Relaxed structures from a DFT study of interstitial Ta in ZnTe (F-43m)

They can include metastable forms and reference structures, such as a clean host or a free molecule. Learned potentials proposed many of the starting structures, and made any amorphous part.

A periodic cell (TaTe64Zn64, charge -1), relaxed in r2SCAN+rVV10:
129
Lattice="-12.1628 0 12.1628 0 12.1628 12.1628 -12.1628 12.1628 0" pbc="T T T"
Zn -0.009 0.01 0.009
Zn -3.043 3.044 0.002
Zn -3.039 0.005 3.04
Zn -0.001 3.045 3.044
Zn -3.044 6.086 3.044
Zn -6.085 9.121 3.034
Zn -9.117 12.158 3.043
Te -4.56 4.557 4.561
Te -7.603 7.598 4.562
Te -10.646 10.639 4.561
Te -13.682 13.682 4.566
Zn -6.072 0 6.075
Zn -6.081 6.079 6.081
Zn -9.126 9.123 6.079
Zn -12.166 12.157 6.091
Zn -15.205 15.203 6.09
Zn -9.132 15.208 6.075
Zn -12.15 18.234 6.095
Te -7.602 4.557 7.603
Te -10.644 7.597 7.601
Te -4.562 7.598 7.603
Te -13.685 10.634 7.596
Te -7.602 10.639 7.602
Te -16.722 13.683 7.602
Te -10.643 13.675 7.598
Te -13.688 16.717 7.603
Zn -9.134 0.002 9.135
Zn -9.124 6.079 9.123
Zn -18.244 9.143 9.124
Zn -12.172 9.12 9.12
Zn -6.08 9.123 9.125
Zn -15.212 12.149 9.113
Zn -9.124 12.166 9.123
Zn -3.042 12.158 9.116
Zn -18.245 15.197 9.123
Zn -12.162 15.199 9.117
Zn -6.075 15.209 9.131
Zn -15.201 18.243 9.124
Zn -9.146 18.222 9.147
Zn -12.163 21.291 9.15
Te -10.644 4.558 10.644
Te -13.685 7.589 10.637
Te -7.601 7.597 10.644
Te -16.735 10.626 10.631
Te -10.642 10.634 10.641
Te -4.56 10.64 10.645
Te -19.766 13.683 10.645
Te -13.685 13.669 10.64
Te -7.598 13.674 10.644
Te -16.723 16.718 10.644
Te -10.642 16.715 10.642
Te -13.69 19.761 10.649
Zn -6.094 18.234 12.15
Zn -12.163 6.087 12.16
Zn -15.214 9.109 12.152
Zn -9.121 9.121 12.17
Zn -18.256 12.146 12.155
Zn -12.168 12.15 12.164
Zn -6.089 12.158 12.165
Zn -21.277 15.203 12.161
Zn -15.205 15.191 12.162
Zn -9.119 15.197 12.162
Zn -18.241 18.241 12.168
Zn -12.163 18.244 12.16
Zn -15.203 21.273 12.164
Zn -9.153 21.291 12.164
Te -13.684 4.564 13.684
Te -16.729 7.59 13.683
Te -10.639 7.592 13.683
Te -19.774 10.636 13.686
Te -13.686 10.624 13.682
Te -7.596 10.635 13.684
Te -22.802 13.684 13.687
Te -16.728 13.668 13.679
Te -10.642 13.667 13.684
Te -4.565 13.682 13.683
Te -19.765 16.717 13.679
Te -13.682 16.711 13.682
Te -7.604 16.717 13.688
Te -16.718 19.761 13.679
Te -10.651 19.76 13.69
Te -13.685 22.802 13.686
Zn -12.157 9.111 15.211
Zn -9.115 12.149 15.211
Zn -15.204 12.154 15.199
Zn -18.249 15.197 15.203
Zn -12.164 15.192 15.203
Zn -6.089 15.204 15.205
Zn -21.281 18.231 15.212
Zn -15.203 18.243 15.202
Zn -9.126 18.243 15.2
Zn -18.219 21.288 15.207
Zn -12.165 21.273 15.205
Te -13.683 7.591 16.73
Te -16.725 10.635 16.725
Te -10.631 10.623 16.733
Te -19.77 13.676 16.725
Te -13.679 13.666 16.725
Te -7.6 13.683 16.722
Te -22.809 16.722 16.724
Te -16.718 16.711 16.719
Te -10.644 16.717 16.723
Te -19.746 19.762 16.656
Te -13.68 19.761 16.72
Te -16.719 22.812 16.721
Zn -15.198 9.121 18.246
Zn -9.125 9.127 18.232
Zn -18.244 12.165 18.243
Zn -15.203 15.195 18.247
Zn -9.124 15.197 18.244
Zn -18.219 18.215 18.216
Zn -12.169 18.24 18.24
Zn -15.211 21.284 18.221
Zn -12.154 12.147 18.253
Te -16.666 19.766 19.746
Te -13.685 10.637 19.772
Te -16.724 13.676 19.77
Te -10.645 13.684 19.767
Te -19.761 16.658 19.757
Te -13.68 16.716 19.764
Te -22.872 19.778 19.78
Ta -19.769 19.761 19.768
Te -19.776 22.882 19.76
Zn -12.162 15.203 21.277
Zn -15.218 18.229 21.276
Te -13.687 13.684 22.803
Te -16.724 16.721 22.809
Te -22.817 22.818 22.817
Te -19.783 19.78 22.873

A periodic cell (TaTe64Zn64, net moment 1 μB), relaxed in r2SCAN+rVV10:
129
Lattice="-12.1628 0 12.1628 0 12.1628 12.1628 -12.1628 12.1628 0" pbc="T T T"
Zn -0.015 0.025 0.014
Zn -6.074 6.076 0.002
Zn -3.03 0.023 3.029
Zn -6.082 3.052 3.039
Zn -9.125 6.088 3.041
Zn -3.045 6.084 3.043
Zn -12.163 9.127 3.04
Zn -6.089 9.128 3.041
Zn -9.125 12.171 3.047
Te -4.563 4.565 4.563
Te -7.604 7.604 4.562
Te -10.644 10.645 4.562
Te -13.679 13.692 4.563
Zn -6.051 0.036 6.051
Zn -9.122 3.046 6.083
Zn -3.039 3.052 6.081
Zn -12.161 6.088 6.077
Zn -6.083 6.09 6.081
Zn -0.007 6.074 6.073
Zn -9.123 9.129 6.08
Zn -3.043 9.128 6.087
Zn -12.156 12.176 6.082
Te -7.602 4.564 7.601
Te -10.641 7.604 7.6
Te -4.563 7.604 7.603
Te -13.681 10.639 7.589
Te -7.602 10.646 7.602
Te -16.717 13.696 7.601
Te -10.627 13.696 7.593
Te -13.687 16.725 7.602
Zn -6.085 3.046 9.121
Zn -12.166 3.053 9.121
Zn -15.205 6.079 9.127
Zn -9.123 6.086 9.121
Zn -3.043 6.088 9.123
Zn -12.164 9.127 9.116
Zn -6.081 9.13 9.122
Zn -18.242 9.158 9.127
Zn -15.218 12.146 9.102
Zn -9.12 12.172 9.12
Zn -3.049 12.172 9.123
Zn -12.19 15.176 9.106
Zn -9.156 0.032 9.153
Zn -9.249 18.222 9.243
Zn -12.17 21.302 9.162
Te -10.642 4.565 10.642
Te -13.68 7.601 10.637
Te -7.601 7.604 10.641
Te -16.734 10.616 10.632
Te -10.637 10.642 10.637
Te -4.562 10.645 10.643
Te -19.768 13.695 10.649
Te -13.7 13.657 10.638
Te -7.592 13.698 10.624
Te -16.725 16.724 10.642
Te -10.685 16.655 10.685
Te -13.691 19.764 10.651
Zn -18.266 12.145 12.148
Zn -15.202 3.049 12.166
Zn -9.122 3.053 12.165
Zn -12.161 6.089 12.16
Zn -6.08 6.088 12.159
Zn -15.204 9.112 12.162
Zn -9.117 9.128 12.163
Zn -3.041 9.127 12.162
Zn -12.163 12.155 12.16
Zn -6.083 12.176 12.154
Zn -15.211 15.194 12.155
Zn -9.106 15.176 12.188
Zn -12.179 18.249 12.175
Zn -9.167 21.301 12.166
Te -13.683 4.57 13.682
Te -16.728 7.601 13.688
Te -10.637 7.601 13.68
Te -19.778 10.638 13.685
Te -13.684 10.637 13.685
Te -7.589 10.639 13.681
Te -22.803 13.692 13.688
Te -16.731 13.658 13.666
Te -10.639 13.657 13.698
Te -4.564 13.692 13.679
Te -19.766 16.73 13.68
Te -13.684 16.703 13.682
Te -7.602 16.726 13.686
Te -16.716 19.765 13.677
Te -10.653 19.763 13.689
Te -13.684 22.81 13.684
Zn -12.166 3.05 15.201
Zn -9.127 6.081 15.206
Zn -12.163 9.112 15.204
Zn -9.104 12.146 15.215
Zn -15.208 12.159 15.204
Zn -18.266 15.177 15.173
Zn -12.157 15.195 15.208
Zn -15.191 18.25 15.188
Zn -18.204 21.3 15.201
Te -13.69 7.601 16.727
Te -16.73 10.643 16.728
Te -10.631 10.616 16.735
Te -19.775 13.694 16.737
Te -13.667 13.658 16.726
Te -7.601 13.695 16.717
Te -16.676 16.648 16.676
Te -22.811 16.736 16.718
Te -10.643 16.724 16.723
Te -19.709 19.737 16.684
Te -13.677 19.764 16.713
Te -16.712 22.828 16.711
Zn -18.115 18.21 18.115
Zn -9.132 9.161 18.25
Zn -18.248 12.174 18.245
Zn -21.283 15.257 18.244
Zn -15.2 21.301 18.201
Zn -12.151 12.147 18.262
Zn -15.174 15.177 18.262
Te -16.681 19.737 19.706
Te -13.687 10.64 19.776
Te -16.737 13.695 19.773
Te -10.651 13.695 19.766
Te -13.679 16.729 19.765
Te -19.763 16.82 19.759
Te -22.861 19.735 19.814
Ta -19.766 19.799 19.764
Te -19.764 22.936 19.765
Zn -18.245 15.259 21.278
Te -13.689 13.692 22.802
Te -16.718 16.735 22.81
Te -22.821 22.828 22.819
Te -19.819 19.737 22.856

A periodic cell (TaTe64Zn64, charge +2, net moment 3 μB), relaxed in r2SCAN+rVV10:
129
Lattice="-12.1628 0 12.1628 0 12.1628 12.1628 -12.1628 12.1628 0" pbc="T T T"
Zn -0.019 0.023 0.019
Zn -3.024 3.028 0.018
Zn -6.044 6.048 0.02
Zn -9.164 9.168 0.024
Zn -3.025 0.021 3.025
Zn -6.067 3.048 3.043
Zn -0.018 3.027 3.023
Zn -3.044 6.069 3.045
Zn -12.159 9.137 3.043
Zn -9.135 12.162 3.045
Zn -9.118 6.092 3.054
Zn -6.088 9.122 3.054
Te -4.567 4.567 4.568
Te -7.601 7.603 4.565
Te -10.637 10.637 4.566
Te -13.683 13.684 4.564
Zn -6.043 0.028 6.043
Zn -0.019 6.049 6.044
Zn -15.181 9.167 6.042
Zn -9.161 15.19 6.044
Zn -3.043 3.049 6.067
Zn -9.119 3.06 6.087
Zn -12.148 6.093 6.085
Zn -6.085 6.092 6.085
Zn -9.119 9.123 6.083
Zn -3.055 9.122 6.088
Zn -12.157 12.165 6.068
Zn -6.087 12.154 6.087
Te -7.601 4.566 7.601
Te -10.638 7.603 7.603
Te -4.564 7.604 7.602
Te -13.678 10.641 7.602
Te -7.601 10.639 7.602
Te -16.728 13.689 7.603
Te -10.636 13.682 7.602
Te -13.687 16.732 7.601
Zn -12.159 3.048 9.134
Zn -6.087 3.059 9.118
Zn -9.119 6.087 9.119
Zn -3.054 6.092 9.118
Zn -12.15 9.122 9.116
Zn -6.083 9.123 9.119
Zn -15.179 12.191 9.094
Zn -9.116 12.155 9.116
Zn -3.044 12.162 9.135
Zn -12.189 15.183 9.092
Zn -9.165 0.028 9.165
Zn -15.184 6.047 9.162
Zn -18.135 9.236 9.226
Zn -0.024 9.167 9.163
Zn -6.044 15.189 9.161
Zn -9.232 18.138 9.234
Te -10.636 4.566 10.637
Te -13.678 7.603 10.639
Te -7.602 7.603 10.638
Te -10.638 10.64 10.638
Te -4.565 10.638 10.638
Te -19.763 13.688 10.639
Te -13.684 13.685 10.649
Te -7.601 13.681 10.638
Te -16.727 16.729 10.639
Te -13.685 19.765 10.638
Te -16.666 10.693 10.698
Te -10.694 16.665 10.695
Zn -6.085 6.093 12.148
Zn -9.116 9.122 12.149
Zn -9.133 3.049 12.16
Zn -12.158 6.072 12.159
Zn -15.178 9.096 12.19
Zn -3.043 9.138 12.158
Zn -18.27 12.189 12.185
Zn -12.153 12.16 12.153
Zn -6.066 12.165 12.157
Zn -15.212 15.217 12.157
Zn -9.091 15.183 12.189
Zn -12.184 18.273 12.184
Te -13.682 4.565 13.683
Te -16.729 7.602 13.689
Te -10.637 7.604 13.679
Te -19.764 10.64 13.688
Te -7.601 10.641 13.678
Te -13.684 10.652 13.683
Te -22.801 13.684 13.684
Te -16.719 13.684 13.683
Te -10.648 13.686 13.684
Te -4.563 13.684 13.684
Te -19.764 16.734 13.68
Te -13.682 16.721 13.683
Te -7.6 16.731 13.688
Te -16.728 19.767 13.68
Te -10.637 19.765 13.686
Te -13.684 22.803 13.685
Zn -9.162 6.048 15.184
Zn -12.191 9.097 15.177
Zn -6.042 9.167 15.18
Zn -15.213 12.162 15.213
Zn -9.094 12.193 15.178
Zn -18.276 15.183 15.178
Zn -12.157 15.217 15.211
Zn -15.18 18.276 15.18
Te -13.688 7.603 16.73
Te -16.728 10.64 16.728
Te -10.697 10.695 16.665
Te -19.766 13.681 16.731
Te -13.683 13.685 16.72
Te -7.602 13.69 16.729
Te -22.818 16.714 16.713
Te -16.67 16.666 16.671
Te -10.639 16.73 16.727
Te -19.761 19.764 16.736
Te -13.68 19.767 16.729
Te -16.714 22.817 16.715
Zn -9.227 9.238 18.134
Zn -18.129 18.141 18.131
Zn -12.185 12.19 18.269
Zn -15.178 15.184 18.276
Te -13.686 10.64 19.764
Te -16.729 13.681 19.766
Te -10.638 13.688 19.763
Te -19.763 16.741 19.764
Te -13.678 16.733 19.766
Te -22.79 19.767 19.768
Ta -19.764 19.766 19.764
Te -16.735 19.765 19.763
Te -19.765 22.794 19.766
Te -13.683 13.685 22.803
Te -16.713 16.715 22.818
Te -19.767 19.767 22.792
Te -22.817 22.818 22.818

A periodic cell (TaTe27Zn27, charge -1), relaxed in r2SCAN+rVV10 with forces of up to 0.15 eV/Å left:
55
Lattice="9.1221 0 -9.1221 0 9.1221 -9.1221 9.1221 9.1221 0" pbc="T T T"
Te 13.898 13.512 -16.862
Te 10.65 10.696 -16.682
Te 16.72 16.75 -16.707
Zn 9.148 6.153 -15.183
Zn 12.124 9.13 -15.178
Zn 12.853 14.49 -14.823
Te 13.893 10.512 -13.871
Te 16.865 13.512 -13.875
Te 10.633 7.633 -13.643
Te 7.611 10.624 -13.626
Te 13.574 17.111 -13.61
Te 10.168 13.828 -13.542
Zn 12.799 12.471 -12.783
Zn 14.842 14.519 -12.816
Ta 12.408 14.892 -12.411
Zn 9.155 3.076 -12.12
Zn 15.193 9.12 -12.105
Zn 9.094 9.101 -11.968
Te 7.484 7.368 -10.856
Te 10.814 10.695 -10.828
Te 10.633 4.605 -10.622
Te 13.643 7.632 -10.624
Te 4.588 10.681 -10.559
Te 16.704 10.683 -10.641
Te 10.627 16.765 -10.63
Te 7.541 13.66 -10.547
Te 13.54 13.807 -10.166
Zn 6.152 8.955 -9.289
Zn 9.274 12.087 -9.277
Zn 9.086 0.102 -9.059
Zn 12.131 3.077 -9.137
Zn 15.197 6.162 -9.142
Zn 9.107 6.29 -9.117
Zn 11.962 9.11 -9.101
Zn 6.084 3.025 -9.039
Zn 2.894 6.217 -8.815
Te 7.82 10.396 -7.831
Te 7.605 4.589 -7.61
Te 13.627 10.618 -7.617
Te 10.84 7.378 -7.501
Te 4.577 7.692 -7.547
Te 10.541 13.656 -7.544
Zn 6.363 11.917 -6.346
Zn 9.284 8.96 -6.158
Zn 6.106 0.1 -6.103
Zn 9.041 3.039 -6.073
Zn 3.038 3.054 -6.08
Zn 6.077 6.086 -6.082
Te 4.559 4.56 -4.563
Te 7.539 7.692 -4.585
Te 10.553 10.686 -4.597
Zn 2.97 0.291 -2.978
Zn 6.075 3.055 -3.034
Zn 3.054 6.088 -3.047
Zn 8.809 6.226 -2.895

A periodic cell (TaTe64Zn64, net moment 1 μB), relaxed in r2SCAN+rVV10:
129
Lattice="-12.1628 0 12.1628 0 12.1628 12.1628 -12.1628 12.1628 0" pbc="T T T"
Zn -3.038 3.032 0.009
Zn -6.091 6.09 0.009
Zn -12.144 12.135 0.02
Zn -9.04 6.14 2.958
Zn -12.117 9.17 2.991
Zn -6.076 3.032 3.053
Zn -15.204 12.159 3.053
Ta -10.628 7.61 4.546
Te -4.546 4.554 4.555
Te -7.486 7.602 4.56
Te -10.655 10.762 4.562
Te -13.687 13.693 4.556
Zn -9.079 9.181 6.031
Zn -6.077 0.004 6.076
Zn -3.036 3.044 6.077
Zn -9.123 3.079 6.077
Zn -6.049 6.048 6.101
Zn -15.176 9.121 6.092
Zn -6.106 12.134 6.061
Zn -12.196 12.202 6.112
Te -7.592 4.559 7.604
Te -10.709 7.544 7.559
Te -4.549 7.6 7.601
Te -7.622 10.618 7.605
Te -13.687 10.653 7.606
Te -16.721 13.686 7.598
Te -10.639 13.692 7.605
Te -13.679 16.725 7.598
Zn -9.116 0.009 9.108
Zn -9.126 6.08 9.088
Zn -3.035 6.084 9.117
Zn -18.23 9.127 9.106
Zn -12.174 9.118 9.093
Zn -6.085 9.103 9.12
Zn -3.044 12.147 9.121
Zn -15.206 12.175 9.126
Zn -9.14 12.157 9.122
Zn -18.236 15.204 9.124
Zn -12.159 15.207 9.117
Zn -6.093 15.194 9.118
Zn -12.147 2.989 9.168
Zn -15.247 6.089 9.164
Te -10.639 4.564 10.635
Te -13.679 7.6 10.635
Te -7.613 7.59 10.638
Te -16.718 10.643 10.637
Te -10.653 10.627 10.636
Te -4.566 10.626 10.643
Te -19.763 13.687 10.637
Te -13.678 13.686 10.642
Te -7.608 13.67 10.643
Te -16.72 16.728 10.64
Te -10.636 16.718 10.627
Te -13.682 19.764 10.631
Zn -21.235 9.148 12.132
Zn -15.189 9.126 12.149
Zn -18.227 12.18 12.148
Zn -12.181 18.213 12.13
Zn -9.118 3.052 12.153
Zn -12.161 6.084 12.156
Zn -6.08 6.084 12.161
Zn -9.124 9.122 12.159
Zn -12.158 12.166 12.159
Zn -6.085 12.151 12.162
Zn -15.204 15.206 12.158
Zn -9.137 15.196 12.157
Zn -15.205 21.268 12.162
Te -10.638 19.766 13.563
Te -13.677 4.56 13.678
Te -16.705 7.602 13.665
Te -10.642 7.599 13.68
Te -13.678 10.643 13.68
Te -7.604 10.635 13.686
Te -19.747 10.655 13.669
Te -22.8 13.692 13.673
Te -16.717 13.687 13.684
Te -10.649 13.685 13.694
Te -4.563 13.67 13.685
Te -19.763 16.724 13.682
Te -13.682 16.723 13.674
Te -7.607 16.706 13.688
Te -16.719 19.754 13.695
Te -13.686 22.78 13.701
Zn -12.159 3.045 15.2
Zn -15.196 6.085 15.197
Zn -9.119 6.086 15.199
Zn -18.217 9.143 15.159
Zn -12.158 9.126 15.198
Zn -21.255 12.185 15.171
Zn -15.191 12.171 15.199
Zn -9.121 12.165 15.203
Zn -18.236 15.214 15.201
Zn -12.158 15.243 15.206
Zn -15.17 18.244 15.207
Zn -18.242 21.285 15.204
Te -13.678 7.603 16.719
Te -16.712 10.644 16.712
Te -10.64 10.643 16.722
Te -19.757 13.69 16.718
Te -13.673 13.689 16.717
Te -7.61 13.685 16.731
Te -22.801 16.725 16.719
Te -16.716 16.727 16.72
Te -19.761 19.762 16.723
Te -16.717 22.792 16.732
Te -10.69 16.782 16.772
Te -13.645 19.707 16.789
Zn -12.158 6.085 18.239
Zn -15.199 9.125 18.238
Zn -9.117 9.126 18.238
Zn -12.159 12.169 18.24
Zn -21.283 15.207 18.239
Zn -15.252 15.151 18.226
Zn -18.238 18.246 18.241
Zn -12.323 18.091 18.4
Te -13.677 10.643 19.759
Te -16.757 13.64 19.766
Te -10.635 13.689 19.754
Te -19.76 16.724 19.759
Te -22.8 19.766 19.759
Te -16.716 19.764 19.759
Te -19.76 22.806 19.759
Te -13.786 16.608 19.867
Zn -12.157 9.125 21.279
Zn -21.28 18.248 21.277
Te -13.687 13.641 22.835
Te -16.749 16.703 22.83
Te -19.744 19.765 22.785
Te -22.792 22.808 22.792

A periodic cell (TaTe27Zn27, net moment 1 μB), relaxed in r2SCAN+rVV10 with forces of up to 0.30 eV/Å left:
55
Lattice="9.1221 0 -9.1221 0 9.1221 -9.1221 9.1221 9.1221 0" pbc="T T T"
Zn 18.057 18.072 -18.028
Te 13.604 13.479 -16.838
Te 10.557 10.587 -16.672
Te 16.6 16.53 -16.581
Zn 12.158 9.169 -15.159
Zn 15.233 12.213 -15.199
Zn 12.323 15.167 -15.245
Zn 15.129 18.148 -15.107
Te 7.704 10.602 -13.803
Te 10.651 7.591 -13.717
Te 13.698 10.666 -13.668
Te 10.689 13.725 -13.69
Te 16.87 13.488 -13.577
Te 13.641 16.663 -13.612
Zn 15.275 15.165 -12.293
Zn 12.208 6.201 -12.176
Zn 9.148 9.125 -12.171
Zn 6.323 12.145 -12.238
Zn 12.171 12.195 -12.151
Zn 15.199 9.175 -12.125
Te 4.871 10.359 -11.07
Te 7.577 7.619 -10.68
Te 10.678 10.621 -10.659
Te 7.65 13.687 -10.654
Te 13.708 13.728 -10.672
Te 13.751 7.596 -10.626
Te 10.618 4.935 -10.546
Te 16.705 10.599 -10.527
Te 10.541 16.671 -10.514
Zn 6.08 3.115 -9.155
Zn 3.105 6.108 -9.107
Zn 12.193 9.124 -9.127
Zn 6.118 9.161 -9.091
Zn 9.174 12.154 -9.149
Zn 6.022 15.082 -9.105
Zn 8.958 6.306 -8.944
Te 13.826 10.603 -7.69
Te 7.581 4.58 -7.565
Te 10.701 7.614 -7.559
Te 4.551 7.664 -7.59
Te 7.638 10.671 -7.607
Te 10.673 13.696 -7.638
Zn 12.279 12.172 -6.32
Zn 9.172 3.111 -6.062
Zn 6.155 6.229 -6.117
Zn 9.13 9.158 -6.09
Zn 9.133 15.088 -6
Te 11.1 10.396 -4.868
Te 4.603 4.554 -4.576
Te 7.626 7.667 -4.519
Zn 9.138 6.101 -3.07
Ta 2.858 2.844 -2.832
Zn 0.195 2.866 -2.81
Zn 1.68 0.958 -1.663
Zn 2.851 2.84 -0.164

A periodic cell (TaTe27Zn27, charge +3, net moment 2 μB), relaxed in HSE06:
55
Lattice="9.1221 0 -9.1221 0 9.1221 -9.1221 9.1221 9.1221 0" pbc="T T T"
Te 10.63 10.639 -16.736
Te 13.707 13.663 -16.676
Te 16.731 16.73 -16.732
Zn 12.119 9.125 -15.244
Te 10.658 7.593 -13.682
Te 7.594 10.65 -13.671
Te 13.684 10.746 -13.685
Te 10.678 13.664 -13.664
Ta 13.683 13.655 -13.686
Te 16.685 13.661 -13.707
Te 13.684 16.673 -13.683
Zn 9.111 9.108 -12.227
Zn 6.201 6.2 -12.053
Zn 11.982 12.064 -11.988
Te 10.656 4.565 -10.657
Te 13.683 7.592 -10.66
Te 4.57 10.652 -10.65
Te 13.66 13.665 -10.688
Te 7.66 7.637 -10.582
Te 10.577 10.54 -10.576
Te 16.733 10.641 -10.634
Te 7.597 13.665 -10.648
Te 10.633 16.73 -10.636
Zn 9.121 0.006 -9.123
Zn 6.127 3.005 -9.095
Zn 9.123 6.009 -9.122
Zn 2.984 6.134 -9.089
Zn 6.012 9.107 -9.135
Zn 12.233 9.108 -9.11
Zn 9.124 12.206 -9.123
Te 10.587 7.633 -7.663
Te 7.669 10.538 -7.675
Te 7.588 4.566 -7.588
Te 4.559 7.594 -7.585
Te 13.674 10.651 -7.594
Te 10.647 13.665 -7.597
Zn 6.267 12.057 -6.256
Zn 12.045 6.204 -6.186
Zn 6.138 0.044 -6.135
Zn 9.097 3.003 -6.124
Zn 3.055 3.062 -6.068
Zn 0.033 6.132 -6.135
Zn 6.066 6.076 -6.065
Zn 9.137 9.106 -6.019
Te 4.561 4.559 -4.562
Te 7.586 7.593 -4.565
Te 10.649 10.649 -4.574
Zn 6.069 3.062 -3.053
Zn 3.057 6.076 -3.056
Zn 2.985 0.044 -2.986
Zn 0.028 3.003 -2.997
Zn 9.088 6.133 -2.987
Zn 6.128 9.12 -2.999
Zn 2.997 3.006 -0.022
Zn 6.139 6.133 -0.032

A periodic cell (TaTe27Zn27, charge +2, net moment 3 μB), relaxed in HSE06:
55
Lattice="9.1221 0 -9.1221 0 9.1221 -9.1221 9.1221 9.1221 0" pbc="T T T"
Te 10.635 10.631 -16.732
Te 13.69 13.679 -16.698
Te 16.73 16.726 -16.731
Te 10.65 7.589 -13.684
Te 7.595 10.645 -13.68
Te 13.684 10.666 -13.683
Te 10.671 13.679 -13.677
Ta 13.684 13.682 -13.683
Te 16.695 13.677 -13.691
Te 13.682 16.694 -13.684
Zn 9.123 9.122 -12.215
Zn 6.192 6.201 -12.053
Zn 12.046 12.053 -12.042
Te 10.651 4.554 -10.653
Te 13.683 7.589 -10.652
Te 4.564 10.645 -10.651
Te 13.676 13.677 -10.669
Te 7.659 7.647 -10.584
Te 10.592 10.579 -10.594
Te 16.731 10.631 -10.636
Te 7.596 13.675 -10.65
Te 10.636 16.726 -10.637
Zn 6.112 3.01 -9.112
Zn 9.123 6.02 -9.122
Zn 3.004 6.117 -9.107
Zn 6.027 9.122 -9.121
Zn 12.216 9.122 -9.123
Zn 9.123 12.209 -9.122
Te 10.585 7.645 -7.662
Te 7.65 10.579 -7.654
Te 7.593 4.554 -7.592
Te 4.56 7.589 -7.593
Te 13.679 10.645 -7.595
Te 10.647 13.674 -7.597
Zn 12.055 6.204 -6.192
Zn 6.202 12.053 -6.2
Zn 6.117 0.018 -6.116
Zn 9.117 3.011 -6.109
Zn 3.05 3.054 -6.073
Zn 0.014 6.117 -6.118
Zn 6.073 6.077 -6.071
Zn 3.01 9.118 -6.111
Zn 9.123 9.122 -6.031
Te 4.561 4.557 -4.562
Te 7.594 7.589 -4.562
Te 10.648 10.645 -4.566
Zn 3.051 6.077 -3.05
Zn 3.006 0.018 -3.006
Zn 0.009 3.01 -3.011
Zn 6.074 3.055 -3.049
Zn 9.109 6.118 -3.004
Zn 6.115 9.116 -3.009
Zn 0.001 0.001 0
Zn 3.012 3.011 -0.007
Zn 6.119 6.118 -0.015

A periodic cell (TaTe27Zn27, charge +1, net moment 2 μB), relaxed in HSE06:
55
Lattice="9.1221 0 -9.1221 0 9.1221 -9.1221 9.1221 9.1221 0" pbc="T T T"
Zn 12.152 12.149 -18.221
Zn 15.215 15.215 -18.226
Te 10.634 10.626 -16.731
Te 13.696 13.658 -16.662
Te 16.725 16.727 -16.725
Zn 12.155 9.146 -15.21
Zn 9.146 12.149 -15.211
Te 10.655 7.593 -13.69
Te 7.609 10.66 -13.677
Te 13.681 10.714 -13.687
Te 16.747 13.642 -13.726
Te 10.707 13.657 -13.669
Ta 13.704 13.727 -13.664
Te 13.662 16.824 -13.701
Zn 6.096 6.169 -12.156
Zn 9.095 9.089 -12.206
Zn 15.211 9.147 -12.159
Zn 9.142 15.215 -12.154
Zn 12.054 12.06 -12.011
Te 10.657 4.543 -10.648
Te 7.601 7.575 -10.643
Te 13.694 7.591 -10.649
Te 10.578 10.549 -10.599
Te 16.728 10.632 -10.638
Te 4.564 10.66 -10.637
Te 13.637 13.642 -10.626
Te 7.604 13.688 -10.642
Te 10.638 16.727 -10.641
Zn 6.037 9.09 -9.151
Zn 9.107 6.021 -9.138
Zn 3.014 6.107 -9.115
Zn 12.203 9.105 -9.113
Zn 15.222 12.141 -9.121
Zn 9.12 12.187 -9.126
Te 10.596 7.602 -7.651
Te 7.642 10.551 -7.669
Te 7.598 4.544 -7.587
Te 4.554 7.593 -7.59
Te 13.674 10.651 -7.605
Te 10.638 13.675 -7.607
Zn 6.237 12.066 -6.189
Zn 6.123 0.048 -6.12
Zn 3.043 3.058 -6.08
Zn 0.009 6.107 -6.107
Zn 6.081 6.083 -6.076
Zn 12.119 6.245 -6.122
Zn 9.131 9.106 -6.048
Te 4.561 4.559 -4.562
Te 7.598 7.591 -4.554
Te 10.637 10.65 -4.574
Zn 2.996 0.049 -3
Zn 6.081 3.061 -3.04
Zn 3.047 6.082 -3.041
Zn 9.125 12.137 -3.022
Zn 9.117 9.116 -0.002

A periodic cell (TaTe27Zn27, net moment 1 μB), relaxed in HSE06:
55
Lattice="9.1221 0 -9.1221 0 9.1221 -9.1221 9.1221 9.1221 0" pbc="T T T"
Zn 12.175 12.176 -18.226
Te 10.645 10.666 -16.721
Te 13.76 13.652 -16.731
Te 16.734 16.743 -16.732
Zn 12.174 9.185 -15.191
Zn 9.134 12.171 -15.193
Te 16.739 13.651 -13.751
Te 10.657 7.595 -13.714
Te 7.604 10.649 -13.685
Te 13.686 10.763 -13.687
Ta 13.679 13.733 -13.686
Te 13.687 16.823 -13.68
Te 10.621 13.654 -13.613
Zn 6.089 6.11 -12.157
Zn 12.169 6.096 -12.166
Zn 9.094 9.079 -12.204
Zn 15.195 9.185 -12.174
Zn 18.233 12.169 -12.173
Zn 9.126 15.213 -12.124
Zn 12.022 12.115 -12.023
Te 10.657 4.546 -10.657
Te 13.715 7.596 -10.657
Te 7.599 7.558 -10.647
Te 10.594 10.525 -10.597
Te 4.555 10.651 -10.64
Te 16.722 10.664 -10.645
Te 7.611 13.67 -10.634
Te 13.617 13.654 -10.623
Te 10.631 16.744 -10.632
Zn 6.038 9.078 -9.154
Zn 9.123 0.034 -9.119
Zn 9.121 6.041 -9.124
Zn 12.205 9.081 -9.096
Zn 9.126 12.149 -9.125
Zn 15.196 12.17 -9.133
Zn 6.122 15.21 -9.115
Zn 12.122 15.21 -9.126
Te 7.655 10.52 -7.66
Te 7.587 4.547 -7.588
Te 4.529 7.596 -7.589
Te 10.643 7.56 -7.606
Te 13.684 10.649 -7.607
Te 10.632 13.667 -7.611
Zn 6.233 12.104 -6.224
Zn 6.103 0.027 -6.103
Zn 3.042 3.051 -6.082
Zn 6.078 6.097 -6.077
Zn 12.148 6.125 -6.084
Zn 9.118 15.208 -6.118
Zn 9.152 9.079 -6.044
Te 4.561 4.558 -4.562
Te 10.636 10.65 -4.564
Te 7.588 7.598 -4.534
Zn 3.016 0.027 -3.022
Zn 6.083 3.05 -3.038
